Relaxed structures: Na8Li4Mn2BrCl15

A second Br atom was put on Cl sites at different distances from the first, in Br-doped Na4Li2MnCl8. All runs used one cell of 30 atoms, in which the atoms and the lattice relaxed.

Na8Li4Mn2BrCl15 (P-4m2), spin-polarized, relaxed in PBE:
{"group": "P-4m2", "cell": {"a": 7.882, "c": 11.082}, "sites": [["Br", "1d", 0, 0, 0.5], ["Cl", "1a", 0, 0, 0], ["Cl", "1b", 0.5, 0.5, 0], ["Cl", "1c", 0.5, 0.5, 0.5], ["Cl", "2g", 0, 0.5, 0.0197], ["Cl", "2g", 0, 0.5, 0.4778], ["Cl", "8l", 0.2324, 0.2705, 0.2485], ["Li", "2e", 0, 0, 0.2436], ["Li", "2f", 0.5, 0.5, 0.2428], ["Mn", "2g", 0, 0.5, 0.2492], ["Na", "4h", 0.2503, 0.2503, 0], ["Na", "4i", 0.2559, 0.2559, 0.5]]}

Na4Li2MnBrCl7 (Pmm2), close pair, spin-polarized, relaxed in PBE:
{"group": "Pmm2", "cell": {"a": 7.936, "b": 7.946, "c": 11.052}, "sites": [["Br", "1b", 0, 0.5, 0.2508], ["Br", "1d", 0.5, 0.5, 0.2588], ["Cl", "1a", 0, 0, 0.2286], ["Cl", "1a", 0, 0, 0.7671], ["Cl", "1b", 0, 0.5, 0.7507], ["Cl", "1c", 0.5, 0, 0.2525], ["Cl", "1c", 0.5, 0, 0.7504], ["Cl", "1d", 0.5, 0.5, 0.7319], ["Cl", "4i", 0.2303, 0.2269, 0.9984], ["Cl", "4i", 0.2717, 0.2692, 0.5024], ["Li", "1b", 0, 0.5, 0.5071], ["Li", "1b", 0, 0.5, 0.9946], ["Li", "1c", 0.5, 0, 0.5068], ["Li", "1c", 0.5, 0, 0.9933], ["Mn", "1a", 0, 0, 0.9965], ["Mn", "1d", 0.5, 0.5, 0.5022], ["Na", "4i", 0.25, 0.2382, 0.251], ["Na", "4i", 0.2504, 0.2497, 0.7504]]}

Na4Li2MnBrCl7 (P42/mmc), middle pair, spin-polarized, relaxed in PBE:
{"group": "P4_2/mmc", "cell": {"a": 7.936, "c": 11.092}, "sites": [["Br", "2f", 0.5, 0.5, 0.25], ["Cl", "2e", 0, 0, 0.25], ["Cl", "4i", 0, 0.5, 0.2288], ["Cl", "8q", 0.2268, 0.2673, 0], ["Li", "2a", 0, 0, 0], ["Li", "2b", 0.5, 0.5, 0], ["Mn", "2c", 0, 0.5, 0], ["Na", "8n", 0.2439, 0.2439, 0.25]]}

Na4Li2MnBrCl7 (Pmm2), far pair, spin-polarized, relaxed in PBE:
{"group": "Pmm2", "cell": {"a": 7.941, "b": 7.941, "c": 11.05}, "sites": [["Br", "1b", 0, 0.5, 0.2496], ["Br", "1d", 0.5, 0.5, 0.7438], ["Cl", "1a", 0, 0, 0.2306], ["Cl", "1a", 0, 0, 0.7687], ["Cl", "1b", 0, 0.5, 0.7486], ["Cl", "1c", 0.5, 0, 0.2499], ["Cl", "1c", 0.5, 0, 0.749], ["Cl", "1d", 0.5, 0.5, 0.2705], ["Cl", "4i", 0.2299, 0.2271, 0.9986], ["Cl", "4i", 0.272, 0.269, 0.5006], ["Li", "1b", 0, 0.5, 0.5063], ["Li", "1b", 0, 0.5, 0.9924], ["Li", "1c", 0.5, 0, 0.5062], ["Li", "1c", 0.5, 0, 0.9915], ["Mn", "1a", 0, 0, 0.0021], ["Mn", "1d", 0.5, 0.5, 0.4993], ["Na", "4i", 0.2445, 0.2438, 0.749], ["Na", "4i", 0.2559, 0.2442, 0.2496]]}
